Relaxed structures: Rb2PtCl6

In Rb2PtCl6, one Rb atom in 8 was replaced by K, Sr or Cs. All runs used one cell of 36 atoms, in which the atoms and the lattice relaxed.

Rb2PtCl6 (Fm-3m), relaxed in CAM-B3LYP:
{"group": "Fm-3m", "cell": {"a": 10.146}, "sites": [["Cl", "24e", 0, 0, 0.2298], ["Pt", "4a", 0, 0, 0], ["Rb", "8c", 0.25, 0.25, 0.25]]}

K substituting for Rb in Rb2PtCl6 (Fm-3m), 1 in 8, relaxed in r2SCAN:
{"group": "P-43m", "cell": {"a": 9.963}, "sites": [["Cl", "12i", 0.0166, 0.2508, 0.2508], ["Cl", "12i", 0.2518, 0.2518, 0.4853], ["K", "1b", 0.5, 0.5, 0.5], ["Pt", "4e", 0.2511, 0.2511, 0.2511], ["Rb", "1a", 0, 0, 0], ["Rb", "3c", 0, 0.5, 0.5], ["Rb", "3d", 0, 0, 0.5]]}

K substituting for Rb in Rb2PtCl6 (Fm-3m), 1 in 8, relaxed in PBEsol:
{"group": "P-43m", "cell": {"a": 9.878}, "sites": [["Cl", "12i", 0.016, 0.2508, 0.2508], ["Cl", "12i", 0.2518, 0.2518, 0.4859], ["K", "1b", 0.5, 0.5, 0.5], ["Pt", "4e", 0.251, 0.251, 0.251], ["Rb", "1a", 0, 0, 0], ["Rb", "3c", 0, 0.5, 0.5], ["Rb", "3d", 0, 0, 0.5]]}

Sr substituting for Rb in Rb2PtCl6 (Fm-3m), 1 in 8, spin-polarized, relaxed in r2SCAN:
{"group": "P-43m", "cell": {"a": 9.877}, "sites": [["Cl", "12i", 0.0173, 0.2545, 0.2545], ["Cl", "12i", 0.2607, 0.2607, 0.4935], ["Pt", "4e", 0.2554, 0.2554, 0.2554], ["Rb", "1a", 0, 0, 0], ["Rb", "3c", 0, 0.5, 0.5], ["Rb", "3d", 0, 0, 0.5], ["Sr", "1b", 0.5, 0.5, 0.5]]}

Sr substituting for Rb in Rb2PtCl6 (Fm-3m), 1 in 8, spin-polarized, relaxed in PBEsol:
{"group": "P-43m", "cell": {"a": 9.773}, "sites": [["Cl", "12i", 0.0167, 0.2547, 0.2547], ["Cl", "12i", 0.2617, 0.2617, 0.4948], ["Pt", "4e", 0.2559, 0.2559, 0.2559], ["Rb", "1a", 0, 0, 0], ["Rb", "3c", 0, 0.5, 0.5], ["Rb", "3d", 0, 0, 0.5], ["Sr", "1b", 0.5, 0.5, 0.5]]}

Cs substituting for Rb in Rb2PtCl6 (Fm-3m), 1 in 8, relaxed in r2SCAN:
{"group": "P-43m", "cell": {"a": 10.031}, "sites": [["Cl", "12i", 0.0152, 0.2484, 0.2484], ["Cl", "12i", 0.2468, 0.2468, 0.4811], ["Cs", "1b", 0.5, 0.5, 0.5], ["Pt", "4e", 0.248, 0.248, 0.248], ["Rb", "1a", 0, 0, 0], ["Rb", "3c", 0, 0.5, 0.5], ["Rb", "3d", 0, 0, 0.5]]}

Cs substituting for Rb in Rb2PtCl6 (Fm-3m), 1 in 8, relaxed in CAM-B3LYP:
{"group": "P-43m", "cell": {"a": 10.202}, "sites": [["Cl", "12i", 0.0192, 0.248, 0.248], ["Cl", "12i", 0.2466, 0.2466, 0.4765], ["Cs", "1b", 0.5, 0.5, 0.5], ["Pt", "4e", 0.2476, 0.2476, 0.2476], ["Rb", "1a", 0, 0, 0], ["Rb", "3c", 0, 0.5, 0.5], ["Rb", "3d", 0, 0, 0.5]]}
